Relaxed structures from a DFT study of Mo on Mg's site in MgAl2O4 (Fd-3m)

They can include metastable forms and reference structures, such as a clean host or a free molecule. Learned potentials proposed many of the starting structures, and made any amorphous part.

A periodic cell (Al24Mg11MoO48, net moment 4 μB), relaxed in HSE06:
84
Lattice="-8.0847 -4.0424 4.0424 -4.0424 4.0424 8.0847 -4.0424 8.0847 -4.0424" pbc="T T T"
Al -4.068 5.99 -1.982
Al -6.103 8.053 -1.983
O -5.985 6.143 -1.885
O -9.99 3.862 -0.184
O -4.191 6.11 -0.05
O -5.985 7.944 -0.079
Al -2.049 2.039 -0.021
Al -8.114 4.025 -0.005
Al -6.092 6.034 0.019
O -3.937 1.893 0.108
O -6.204 4.129 0.119
O -8.002 5.939 0.12
Mg -7.07 1.018 0.984
Mg -7.1 9.084 1.008
Mo -11.3 5.108 1.084
O -3.946 0.089 1.913
O -10.246 1.888 1.91
O -2.148 1.894 1.908
O -8 4.145 1.911
O -6.203 5.936 1.925
Al -4.053 2.009 2.022
Al -6.085 4.029 2.02
Al -8.095 6.056 2.029
O -8.223 -0.072 2.071
O -5.959 2.123 2.124
O -4.166 3.913 2.127
O -8.214 7.977 2.137
O -9.988 6.228 2.188
O -12.27 3.787 2.271
Mg -5.089 -1.036 3.041
Mg -9.143 3.04 3.009
Mg -5.082 7.063 3.033
O -8.207 -1.789 3.79
O -10.016 -0.102 3.917
O -4.165 2.123 3.926
O -5.96 3.927 3.924
O -8.214 6.17 3.941
O -10.014 7.981 3.946
Al -8.101 0.063 3.999
Al -6.071 2.027 4.032
Al -4.043 4.028 4.026
Al -8.11 8.08 4.041
O -6.188 0.128 4.142
O -7.987 1.939 4.135
Al -12.149 3.993 4.118
Al -10.122 6.063 4.081
O -6.208 8.183 4.141
O -10.229 4.141 4.178
O -12.028 5.923 4.18
O -8.003 9.988 4.167
Mg -7.086 5.044 5.039
Mg -11.113 0.99 5.081
Mg -11.137 9.088 5.059
O -7.987 0.135 5.932
O -6.181 1.922 5.943
O -3.942 4.155 5.933
O -12.021 4.131 5.985
O -10.226 5.941 5.972
Al -6.077 8.082 6.042
O -7.996 8.164 5.956
Al -6.079 0.028 6.068
Al -8.089 2.03 6.054
Al -10.105 4.036 6.077
Al -12.146 6.05 6.071
O -5.971 6.176 6.15
O -9.99 2.131 6.172
O -8.188 3.933 6.181
O -14.051 6.141 6.151
O -12.243 7.956 6.159
Mg -9.062 -1.049 7.047
Mg -5.051 3.024 7.06
Mg -9.114 7.064 7.09
O -8.185 2.133 7.967
O -9.988 3.923 7.975
O -12.251 6.154 7.965
Al -10.096 2.006 8.07
Al -8.084 4.03 8.087
Al -14.172 6.043 8.072
O -10.212 0.091 8.165
O -12.018 1.9 8.159
O -6.13 4.161 8.216
O -10.221 1.903 9.96
Al -12.134 2.044 10.032
Al -10.111 -0.023 10.076

A periodic cell (Al24Mg11MoO48, charge -1, net moment 5 μB), relaxed in HSE06:
84
Lattice="-8.0847 -4.0424 4.0424 -4.0424 4.0424 8.0847 -4.0424 8.0847 -4.0424" pbc="T T T"
Al -4.075 6.066 -2.005
O -6.004 6.153 -1.886
O -9.934 3.852 -0.195
O -4.189 6.156 -0.071
O -5.999 7.968 -0.074
Al -2.103 2.03 -0.025
Al -8.092 4.039 -0.002
Al -6.085 6.064 0.013
O -3.988 1.901 0.114
O -6.186 4.148 0.124
O -7.967 5.951 0.136
Mg -7.079 1.013 1.008
Mo -11.14 5.236 1.013
Mg -7.101 9.112 1.006
O -3.995 0.083 1.935
O -10.243 1.918 1.91
O -2.202 1.9 1.908
O -7.972 4.157 1.924
O -6.177 5.951 1.934
Al -2.073 -0.015 2.045
Al -4.083 2.001 2.033
Al -6.081 4.038 2.025
O -8.231 -0.08 2.098
O -5.978 2.134 2.136
O -4.179 3.921 2.131
Al -8.055 6.083 2.059
O -12.347 3.852 2.219
O -8.184 8.016 2.154
O -9.864 6.255 2.289
Mg -9.148 3.068 3.006
Mg -5.078 7.092 3.04
Mg -5.141 -1.074 3.099
O -8.377 -1.842 3.775
O -10.055 -0.08 3.922
O -4.183 2.132 3.931
O -5.969 3.931 3.931
Al -8.126 0.024 4.027
Al -4.049 4.027 4.028
O -8.162 6.211 3.991
O -9.999 8.016 3.969
O -8.009 1.943 4.144
Al -6.093 2.038 4.051
Al -12.155 4.039 4.061
Al -10.094 6.083 4.098
Al -8.097 8.11 4.056
O -6.203 0.16 4.16
O -10.229 4.157 4.181
O -12.017 5.951 4.186
O -6.189 8.218 4.151
O -7.99 10.007 4.162
Mg -11.145 1.013 5.074
Mg -7.1 5.027 5.053
Mg -11.147 9.112 5.053
O -3.951 4.15 5.919
O -7.993 0.16 5.951
O -6.185 1.948 5.968
O -12.029 4.148 5.967
O -10.22 5.951 5.977
O -8.002 8.218 5.964
Al -6.066 0.031 6.087
Al -8.102 2.038 6.06
Al -10.127 4.038 6.073
Al -12.14 6.064 6.068
O -14.039 6.154 6.148
O -6.033 6.203 6.12
Al -6.097 8.104 6.056
O -10.017 2.134 6.175
O -8.222 3.931 6.185
O -12.227 7.968 6.154
Mg -9.054 -1.074 7.011
Mg -5.045 3.075 7.108
Mg -9.113 7.092 7.075
O -8.222 2.132 7.97
O -10.023 3.921 7.974
O -12.224 6.156 7.964
Al -10.121 2.001 8.07
Al -8.125 4.027 8.104
Al -14.158 6.066 8.078
O -10.218 0.082 8.158
O -12.039 1.901 8.165
O -6.233 4.15 8.202
O -10.245 1.9 9.951
Al -10.109 -0.015 10.079
Al -12.178 2.03 10.05

A periodic cell (Al24Mg11MoO48, charge -2, net moment 4 μB), relaxed in HSE06:
84
Lattice="-8.0847 -4.0424 4.0424 -4.0424 4.0424 8.0847 -4.0424 8.0847 -4.0424" pbc="T T T"
Al -4.028 6.092 -2.002
O -5.971 6.141 -1.862
O -9.952 3.903 -0.178
O -4.141 6.174 -0.083
O -5.976 7.972 -0.08
Al -2.086 1.902 -0.031
Al -8.1 4.065 -0.007
Al -6.064 6.071 0.013
O -3.993 1.874 0.103
O -6.184 4.162 0.11
O -7.968 5.971 0.129
Mo -11.241 5.506 0.881
Mg -7.095 9.15 0.987
Mg -7.106 0.979 1.053
O -2.21 1.839 1.896
O -7.973 4.18 1.92
O -6.164 5.963 1.916
Al -2.1 -0.047 2.05
O -4.077 0.077 1.979
O -10.172 1.901 1.951
Al -4.095 1.975 2.005
Al -6.072 4.044 2.002
Al -8.053 6.107 2.045
Al -10.063 -0.019 2.06
O -5.992 2.152 2.119
O -4.164 3.922 2.055
Al -10.023 8.226 2.099
O -8.154 -0.22 2.183
O -12.301 3.903 2.17
O -9.881 6.293 2.241
O -8.115 8.04 2.196
Mg -9.08 3.054 3.043
Mg -5.053 7.097 3.026
Mg -5.229 -1.075 3.128
O -8.585 -2.857 3.538
O -4.134 2.148 3.854
O -5.94 3.961 3.889
Al -3.973 4.003 3.928
O -9.94 -0.22 3.968
Al -12.13 4.064 4.022
O -8.153 6.213 3.969
O -9.926 8.04 4.007
Al -6.033 2.1 4.081
O -10.202 4.181 4.15
Al -10.078 6.108 4.069
Al -8.034 8.125 4.088
Al -7.933 -0.089 4.19
O -7.945 1.929 4.177
O -11.993 5.971 4.155
O -6.127 8.232 4.179
O -7.937 10.035 4.186
O -6.005 0.298 4.259
Mg -11.069 0.978 5.017
Mg -7.093 5.02 5.029
Mg -11.135 9.15 5.028
O -3.829 3.976 5.723
O -12.012 4.162 5.938
O -6.106 2.08 6.016
O -10.207 5.963 5.959
O -7.944 8.232 5.995
O -7.863 0.298 6.118
Al -8.041 2.1 6.089
O -10.003 2.152 6.131
Al -10.121 4.044 6.051
Al -12.109 6.071 6.058
O -6.049 6.212 6.073
O -12.203 7.972 6.146
O -8.233 3.961 6.183
O -13.984 6.141 6.152
Mg -8.994 -1.075 6.893
Mg -9.096 7.097 7.069
Mg -4.954 3.262 7.169
O -10.143 0.077 8.045
Al -10.117 1.975 8.028
O -8.269 2.148 7.989
O -10.068 3.922 7.959
O -12.205 6.174 7.981
O -12.02 1.874 8.129
Al -8.195 4.004 8.149
Al -14.124 6.092 8.094
O -6.4 3.976 8.293
O -10.227 1.839 9.912
Al -10.073 -0.047 10.022
Al -12.154 1.902 10.036

A periodic cell (Al24Mg11MoO48, charge -4, net moment 2 μB), relaxed in HSE06:
84
Lattice="-8.0847 -4.0424 4.0424 -4.0424 4.0424 8.0847 -4.0424 8.0847 -4.0424" pbc="T T T"
Al -4.136 6.086 -2.04
Al -2.069 4.089 -1.943
O -6.052 6.132 -1.861
O -9.935 3.87 -0.174
O -4.218 6.177 -0.099
O -6.028 7.942 -0.055
Al -8.095 3.987 0.026
Al -6.114 6.054 0.039
O -4.02 1.874 0.14
Al -1.984 1.979 0.136
O -6.184 4.144 0.158
O -7.991 5.926 0.151
Mg -7.133 9.13 1.01
Mg -7.099 0.944 1.116
O -10.363 1.981 1.923
O -7.989 4.151 1.941
O -4.11 0.07 1.977
O -2.331 1.827 2.043
Al -4.145 1.97 2.029
O -6.195 5.965 1.961
Al -8.152 6.069 2.029
Al -2.178 -0.04 2.078
O -4.194 3.949 2.097
Al -6.084 4.058 2.056
O -6.001 2.173 2.153
O -12.379 3.924 2.156
O -9.995 6.231 2.158
O -8.187 7.996 2.182
O -8.394 0.32 2.333
O -7.081 -1.589 3.05
Mg -9.118 2.974 3.005
Mg -5.219 -1.147 3.061
Mg -5.042 7.032 3.154
O -10.236 -0.176 3.94
O -4.18 2.136 3.894
O -5.884 4.014 3.936
Al -3.913 3.988 3.94
O -8.236 6.183 3.946
Al -12.172 4.036 4.023
Al -10.156 6.064 4.012
O -10.045 8.003 3.986
Al -7.951 -0.238 4.069
Al -6.05 2.102 4.115
O -10.257 4.127 4.129
Al -8.128 8.099 4.071
O -8.017 9.975 4.15
O -7.89 2.174 4.224
O -12.041 5.914 4.161
O -6.201 8.22 4.181
O -6.068 0.264 4.255
Mo -7.642 -2.763 4.658
Mg -7.122 5.039 5.016
Mg -11.149 1.029 5.056
Mg -11.348 9.148 5.083
O -3.725 3.938 5.751
O -7.902 0.32 5.996
Al -8 2.139 6.022
O -6.062 2.071 6.012
O -12.037 4.085 5.97
O -10.216 5.884 5.955
O -5.993 6.24 6.014
Al -13.988 7.978 5.985
O -8.05 8.207 5.954
Al -6.054 0.095 6.113
O -10.013 2.158 6.131
Al -10.12 4.011 6.052
Al -12.103 5.96 6.107
O -8.25 4.032 6.183
O -13.985 6.085 6.166
O -12.067 7.763 6.232
Mg -8.943 -1.131 6.761
Mg -9.13 7.061 7.081
Mg -4.961 3.257 7.212
O -8.137 2.201 7.813
O -10.123 -0.006 7.947
Al -9.993 1.911 8.032
O -10.052 3.886 7.998
O -12.238 6.086 8.038
Al -8.174 4.037 8.116
Al -14.18 6.071 8.107
O -11.91 1.869 8.292
O -6.38 4.035 8.323
O -9.439 1.576 9.709
Al -12.352 1.616 10.222

A periodic cell (Al24Mg11MoO48, charge -3, net moment 3 μB), relaxed in HSE06:
84
Lattice="-8.0847 -4.0424 4.0424 -4.0424 4.0424 8.0847 -4.0424 8.0847 -4.0424" pbc="T T T"
Al -2.08 4.053 -1.961
Al -4.12 6.066 -2.014
O -6.047 6.131 -1.866
O -9.943 3.87 -0.137
O -4.212 6.156 -0.088
O -6.024 7.938 -0.057
Al -8.102 3.993 0.035
Al -6.115 6.047 0.037
O -3.99 1.898 0.13
Al -1.979 1.965 0.114
O -6.192 4.135 0.161
O -7.991 5.926 0.156
Mg -7.127 9.12 1.007
Mg -7.09 0.941 1.081
O -10.297 1.919 1.94
O -7.994 4.152 1.949
O -4.073 0.082 1.953
O -2.308 1.832 2.025
Al -4.125 1.988 2.035
O -6.203 5.961 1.958
Al -8.155 6.076 2.033
O -8.334 -0.065 2.148
Al -2.157 -0.045 2.066
O -5.997 2.153 2.148
O -4.194 3.948 2.114
Al -6.088 4.056 2.052
O -12.362 3.888 2.185
O -10.008 6.248 2.172
O -8.194 8.007 2.185
Mg -9.141 3.023 3.024
Mg -5.175 -1.124 3.058
Mg -5.062 7.06 3.099
O -6.985 -1.702 3.181
O -10.08 -0.142 3.947
O -4.179 2.162 3.929
O -5.921 3.995 3.934
Al -12.179 4.034 4.039
Al -3.962 4.02 3.995
Al -10.166 6.081 4.025
O -8.243 6.19 3.95
O -10.043 8.022 3.996
Al -7.962 -0.248 4.117
O -7.94 2.007 4.144
Al -6.06 2.075 4.087
O -10.27 4.141 4.136
Al -8.137 8.101 4.074
O -6.066 0.251 4.249
O -12.056 5.925 4.172
O -6.224 8.191 4.181
O -8.01 9.996 4.171
Mo -7.599 -2.807 4.734
Mg -7.121 5.054 5.015
Mg -11.135 1.001 5.05
Mg -11.356 9.156 5.086
O -3.811 4.139 5.861
O -7.911 0.289 6.013
Al -8.028 2.113 5.989
O -6.096 2.063 5.975
Al -10.127 4.022 6.046
O -12.047 4.106 5.964
O -10.23 5.898 5.955
Al -14.03 8.04 6.018
O -8.034 8.197 5.977
Al -6.056 0.091 6.116
O -10.013 2.15 6.12
O -8.253 4.005 6.128
Al -12.127 5.986 6.1
O -6.023 6.167 6.126
O -14.03 6.123 6.176
O -12.101 7.789 6.243
Mg -8.975 -1.121 6.822
Mg -9.149 7.057 7.082
Mg -4.998 3.205 7.155
O -8.12 2.205 7.789
O -10.177 0.002 8.007
Al -9.98 1.925 8.006
O -10.027 3.903 7.971
O -12.251 6.079 8.039
Al -8.154 4.043 8.087
Al -14.176 6.063 8.11
O -11.923 1.924 8.242
O -6.342 4.059 8.271
O -9.448 1.625 9.685
Al -12.275 1.97 10.103

A periodic cell (Al24Mg11MoO48, charge +4), relaxed in DD-RSH-CAM:
84
Lattice="-8.0847 -4.0424 4.0424 -4.0424 4.0424 8.0847 -4.0424 8.0847 -4.0424" pbc="T T T"
Al -4.029 5.887 -2.025
O -5.885 6.212 -1.944
O -4.106 6.229 -0.177
O -5.89 7.997 -0.168
Al -2.16 1.999 0.009
O -10.114 4.043 0.016
Al -7.934 4.058 -0.002
Al -6.016 6.085 -0.032
O -3.964 1.887 0.128
O -6.12 4.185 0.094
O -7.95 5.96 0.1
Mg -7.082 1.009 1.028
Mo -11.115 5.053 1.009
Mg -7.076 9.099 0.996
O -3.967 0.114 1.904
O -10.22 1.865 1.903
O -2.125 1.882 1.891
O -7.967 4.192 1.875
O -6.115 5.966 1.866
Al -2.161 -0.002 2.011
Al -4.071 2.027 2.029
O -12.106 4.047 2.01
Al -6.019 4.043 2.016
O -10.117 6.065 2.002
Al -7.929 6.068 1.999
O -5.963 2.153 2.13
O -4.14 3.921 2.109
O -8.242 7.922 2.103
O -8.173 -0.178 2.183
Mg -5.069 -0.994 3.015
Mg -9.088 3.055 3.035
Mg -5.021 7.042 3.028
O -9.94 -0.178 3.95
O -4.158 2.137 3.921
O -5.936 3.959 3.906
O -8.255 6.138 3.868
O -10.02 7.921 3.88
O -8.074 -2.037 4.048
Al -8.08 0.155 4.043
Al -6.055 2.07 4.023
Al -4.042 4.029 4
Al -8.101 8.025 4.021
O -6.195 0.123 4.165
O -7.969 1.965 4.154
Al -12.124 4.058 4.187
O -10.247 4.192 4.156
O -12.022 5.96 4.173
Al -10.124 6.068 4.194
O -6.179 8.106 4.164
O -7.958 9.948 4.164
Mg -11.094 1.009 5.041
Mg -7.072 5.044 5.05
Mg -11.126 9.099 5.047
O -7.958 0.123 5.927
O -6.186 1.963 5.937
O -7.959 8.106 5.944
O -12.028 4.185 6.001
O -3.906 4.157 5.953
O -10.256 5.966 6.008
Al -6.072 0.155 6.05
Al -8.1 2.07 6.067
Al -10.106 4.043 6.104
Al -12.154 6.085 6.107
Al -6.038 8.016 6.084
O -9.993 2.153 6.16
O -8.216 3.959 6.187
O -5.891 6.124 6.231
O -14.066 6.212 6.238
O -12.291 7.997 6.233
Mg -9.107 -0.995 7.054
Mg -5.057 3.031 7.066
Mg -9.094 7.042 7.102
O -8.201 2.137 7.965
O -10.013 3.921 7.983
O -12.3 6.229 8.016
Al -10.094 2.027 8.051
Al -8.122 4.029 8.081
Al -14.148 5.888 8.093
O -10.218 0.114 8.155
O -11.994 1.887 8.158
O -6.17 4.157 8.217
Al -10.112 -0.002 9.961
O -10.231 1.881 9.999
Al -12.113 1.999 9.963

A periodic cell (Al24Mg11MoO48, charge +3, net moment 1 μB), relaxed in DD-RSH-CAM:
84
Lattice="-8.0847 -4.0424 4.0424 -4.0424 4.0424 8.0847 -4.0424 8.0847 -4.0424" pbc="T T T"
Al -4.035 5.928 -2.025
O -5.906 6.193 -1.933
O -4.124 6.203 -0.159
O -5.902 7.984 -0.161
Al -2.117 2.01 0.014
O -10.085 3.973 -0.015
Al -7.985 4.043 0.006
Al -6.034 6.071 -0.024
O -3.947 1.895 0.127
O -6.147 4.17 0.102
O -7.966 5.951 0.103
Mg -7.079 1.008 1.025
Mo -11.12 5.048 1.007
Mg -7.073 9.092 0.996
O -3.947 0.115 1.904
O -10.221 1.869 1.906
O -2.119 1.887 1.899
O -7.978 4.18 1.886
O -6.142 5.96 1.877
Al -2.116 -0.008 2.008
Al -4.06 2.026 2.029
O -12.141 3.973 2.041
Al -6.035 4.042 2.02
O -10.09 6.125 2.036
Al -7.982 6.067 1.999
O -5.958 2.148 2.133
O -4.145 3.924 2.121
O -8.233 7.935 2.111
O -8.181 -0.157 2.171
Mg -5.06 -0.992 3.017
Mg -9.09 3.039 3.037
Mg -5.031 7.046 3.028
O -9.955 -0.157 3.945
O -4.156 2.138 3.926
O -5.941 3.951 3.915
O -8.249 6.146 3.878
O -10.016 7.935 3.894
O -8.106 -1.965 4.02
Al -8.081 0.115 4.045
Al -6.057 2.056 4.029
Al -4.045 4.035 4.017
Al -8.1 8.038 4.027
Al -12.121 4.043 4.141
O -10.241 4.18 4.149
Al -10.127 6.067 4.145
O -6.189 0.125 4.161
O -7.97 1.946 4.157
O -12.023 5.951 4.161
O -6.181 8.127 4.162
O -7.965 9.952 4.161
Mg -11.101 1.008 5.047
Mg -7.074 5.051 5.052
Mg -11.13 9.091 5.053
O -7.965 0.125 5.937
O -6.186 1.943 5.941
O -7.965 8.127 5.946
O -12.024 4.17 5.979
O -3.915 4.159 5.963
O -10.25 5.96 5.984
Al -6.073 0.115 6.054
Al -8.097 2.056 6.069
Al -10.106 4.042 6.092
Al -12.15 6.071 6.092
Al -6.047 8.034 6.08
O -9.993 2.148 6.168
O -8.211 3.951 6.185
O -5.902 6.138 6.224
O -14.059 6.193 6.221
O -12.287 7.984 6.225
Mg -9.109 -0.992 7.067
Mg -5.06 3.022 7.066
Mg -9.098 7.046 7.096
O -8.2 2.138 7.97
O -10.006 3.924 7.981
O -12.286 6.204 8.002
Al -10.097 2.026 8.066
Al -8.109 4.035 8.082
Al -14.151 5.928 8.092
O -10.222 0.115 8.179
O -12 1.895 8.179
O -6.163 4.159 8.212
Al -10.118 -0.008 10.01
O -10.228 1.887 10.007
Al -12.113 2.01 10.01

A periodic cell (Al24Mg11MoO48, charge +2, net moment 2 μB), relaxed in DD-RSH-CAM:
84
Lattice="-8.0847 -4.0424 4.0424 -4.0424 4.0424 8.0847 -4.0424 8.0847 -4.0424" pbc="T T T"
Al -4.039 5.991 -2.022
O -5.925 6.19 -1.922
O -10.022 3.955 -0.08
O -4.137 6.195 -0.139
O -5.927 7.98 -0.136
Al -2.083 2.016 -0.002
Al -8.018 4.044 -0.004
Al -6.044 6.07 -0.013
O -3.936 1.901 0.115
O -6.16 4.166 0.104
O -7.967 5.951 0.109
Mg -7.074 1.009 1.013
Mo -11.118 5.054 1.005
Mg -7.074 9.095 1.004
O -3.933 0.117 1.901
O -10.221 1.897 1.902
O -2.122 1.897 1.897
O -7.974 4.169 1.893
O -6.158 5.955 1.891
Al -2.079 -0.002 2.016
Al -4.053 2.025 2.022
Al -6.044 4.04 2.019
Al -8.018 6.065 2.015
O -8.19 -0.136 2.149
O -5.954 2.14 2.132
O -4.149 3.924 2.125
O -12.203 3.955 2.101
O -10.023 6.147 2.099
O -8.213 7.951 2.122
Mg -5.048 -0.996 3.014
Mg -9.082 3.03 3.04
Mg -5.04 7.061 3.029
O -9.973 -0.136 3.933
O -4.155 2.135 3.924
O -5.944 3.938 3.919
O -8.218 6.161 3.905
O -10 7.951 3.909
O -8.167 -1.938 3.955
Al -8.084 0.063 4.038
Al -6.058 2.037 4.031
Al -4.045 4.037 4.025
Al -8.09 8.06 4.033
Al -12.126 4.044 4.104
O -10.23 4.169 4.149
Al -10.108 6.065 4.105
O -6.185 0.108 4.159
O -7.966 1.918 4.156
O -12.013 5.951 4.155
O -6.178 8.169 4.157
O -7.964 9.981 4.159
Mg -11.109 1.009 5.048
Mg -11.119 9.095 5.049
Mg -7.072 5.048 5.05
O -7.963 0.107 5.938
O -6.182 1.916 5.941
O -7.965 8.169 5.944
O -12.018 4.166 5.963
O -3.919 4.159 5.957
O -10.232 5.955 5.965
Al -6.064 0.062 6.058
Al -8.091 2.037 6.065
Al -10.103 4.04 6.078
Al -12.135 6.07 6.079
Al -6.053 8.058 6.069
O -9.99 2.14 6.169
O -8.203 3.938 6.179
O -14.044 6.19 6.197
O -5.928 6.158 6.194
O -12.258 7.98 6.196
Mg -9.108 -0.996 7.074
Mg -5.063 3.021 7.059
Mg -9.094 7.061 7.082
O -8.198 2.135 7.967
O -9.998 3.923 7.973
O -12.262 6.195 7.986
Al -10.101 2.025 8.07
Al -8.098 4.037 8.078
Al -14.145 5.992 8.084
O -10.222 0.117 8.19
O -12.007 1.901 8.187
O -6.166 4.159 8.204
Al -10.107 -0.002 10.043
O -10.226 1.897 10
Al -12.125 2.016 10.039

A periodic cell (Al24Mg11MoO48, charge +1, net moment 3 μB), relaxed in DD-RSH-CAM:
84
Lattice="-8.0847 -4.0424 4.0424 -4.0424 4.0424 8.0847 -4.0424 8.0847 -4.0424" pbc="T T T"
Al -4.049 5.983 -2.019
O -5.959 6.156 -1.907
O -10.006 3.821 -0.106
O -4.16 6.157 -0.114
O -5.936 7.96 -0.136
Al -2.051 2.039 0.006
Al -8.052 4.015 -0.003
Al -6.063 6.049 -0.01
O -3.927 1.909 0.121
O -6.178 4.146 0.114
O -7.989 5.936 0.109
Mg -7.064 1.012 1.012
Mo -11.117 5.044 1.006
Mg -7.069 9.088 0.99
O -3.928 0.119 1.905
O -10.22 1.878 1.903
O -2.111 1.897 1.905
O -7.992 4.166 1.896
O -6.175 5.948 1.894
Al -2.055 -0.023 2.016
Al -4.04 2.029 2.026
Al -6.058 4.043 2.021
Al -8.053 6.079 2.01
O -8.195 -0.107 2.131
O -5.947 2.147 2.134
O -12.229 3.82 2.117
O -4.149 3.931 2.134
O -10.009 6.277 2.113
O -8.193 7.976 2.128
Mg -5.053 -0.993 3.029
Mg -9.098 3.023 3.024
Mg -5.042 7.06 3.022
O -8.177 -1.809 3.945
O -9.992 -0.108 3.928
O -4.15 2.146 3.927
O -5.943 3.945 3.924
O -8.218 6.169 3.905
O -9.995 7.976 3.93
Al -8.085 0.073 4.038
Al -6.056 2.043 4.036
Al -4.04 4.047 4.036
Al -8.089 8.071 4.033
Al -12.125 4.015 4.07
O -10.227 4.166 4.131
O -12.013 5.936 4.133
Al -10.113 6.079 4.07
O -6.173 0.144 4.152
O -7.967 1.938 4.155
O -6.177 8.158 4.154
O -7.969 9.962 4.153
Mg -11.11 1.012 5.058
Mg -7.072 5.062 5.05
Mg -11.132 9.088 5.054
O -7.97 0.144 5.949
O -6.176 1.938 5.946
O -12.009 4.146 5.944
O -10.229 5.948 5.947
O -7.969 8.158 5.945
O -3.918 4.167 5.967
Al -6.059 0.073 6.063
Al -8.086 2.043 6.066
Al -10.101 4.043 6.065
Al -12.133 6.049 6.059
Al -6.056 8.072 6.066
O -9.988 2.147 6.175
O -8.199 3.945 6.179
O -14.03 6.156 6.164
O -5.927 6.17 6.195
O -12.258 7.96 6.186
Mg -9.094 -0.993 7.069
Mg -5.046 3.024 7.076
Mg -9.101 7.06 7.08
O -8.196 2.146 7.972
O -9.988 3.931 7.974
O -12.237 6.157 7.962
Al -10.096 2.029 8.082
Al -8.086 4.047 8.082
Al -14.142 5.983 8.074
O -10.217 0.119 8.194
O -12.002 1.909 8.196
O -6.155 4.167 8.205
O -10.217 1.897 10.011
Al -10.107 -0.023 10.067
Al -12.117 2.039 10.072

A periodic cell (Al24Mg11MoO48, net moment 4 μB), relaxed in DD-RSH-CAM:
84
Lattice="-8.0847 -4.0424 4.0424 -4.0424 4.0424 8.0847 -4.0424 8.0847 -4.0424" pbc="T T T"
Al -4.068 5.997 -1.984
Al -6.104 8.052 -1.984
O -5.984 6.146 -1.881
O -9.974 3.85 -0.194
O -4.197 6.114 -0.053
O -5.984 7.94 -0.083
Al -2.054 2.041 -0.024
Al -8.11 4.021 -0.009
Al -6.093 6.033 0.02
O -3.935 1.891 0.111
O -6.206 4.132 0.124
O -8 5.933 0.123
Mg -7.071 1.016 0.985
Mg -7.099 9.083 1.008
Mo -11.291 5.11 1.082
O -3.94 0.095 1.907
O -10.248 1.89 1.905
O -2.146 1.892 1.904
O -7.998 4.146 1.907
O -6.206 5.931 1.922
Al -4.052 2.011 2.023
Al -6.085 4.028 2.021
Al -8.095 6.056 2.03
O -8.228 -0.072 2.075
O -5.955 2.126 2.129
O -4.169 3.91 2.134
O -8.216 7.975 2.142
O -9.982 6.232 2.195
O -12.279 3.787 2.275
Mg -5.084 -1.034 3.039
Mg -9.136 3.034 3.013
Mg -5.081 7.065 3.032
O -8.22 -1.783 3.789
O -10.017 -0.103 3.913
O -4.168 2.126 3.924
O -5.959 3.92 3.921
O -8.214 6.176 3.939
O -10.007 7.98 3.945
Al -8.103 0.058 4
Al -6.071 2.023 4.033
Al -4.046 4.03 4.03
Al -8.107 8.083 4.042
O -6.191 0.127 4.147
O -7.983 1.928 4.142
Al -12.15 3.993 4.113
Al -10.118 6.064 4.08
O -6.209 8.189 4.144
O -10.232 4.142 4.178
O -12.021 5.921 4.175
O -7.996 9.988 4.167
Mg -7.087 5.044 5.04
Mg -11.119 0.991 5.08
Mg -11.135 9.089 5.058
O -7.983 0.131 5.933
O -6.186 1.914 5.941
O -3.939 4.158 5.933
O -12.018 4.133 5.974
O -10.227 5.935 5.965
Al -6.078 8.087 6.042
O -7.993 8.175 5.953
Al -6.076 0.026 6.07
Al -8.09 2.025 6.058
Al -10.106 4.034 6.074
Al -12.144 6.05 6.065
O -14.044 6.142 6.149
O -9.988 2.131 6.179
O -8.192 3.925 6.183
O -5.973 6.184 6.151
O -12.243 7.951 6.157
Mg -9.071 -1.042 7.056
Mg -5.055 3.021 7.059
Mg -9.114 7.065 7.086
O -8.192 2.136 7.966
O -9.987 3.921 7.969
O -12.247 6.153 7.956
Al -10.1 2.009 8.074
Al -8.087 4.031 8.086
Al -14.166 6.043 8.067
O -10.221 0.099 8.174
O -12.019 1.898 8.168
O -6.135 4.166 8.217
O -10.226 1.902 9.961
Al -12.138 2.045 10.038
Al -10.109 -0.024 10.078
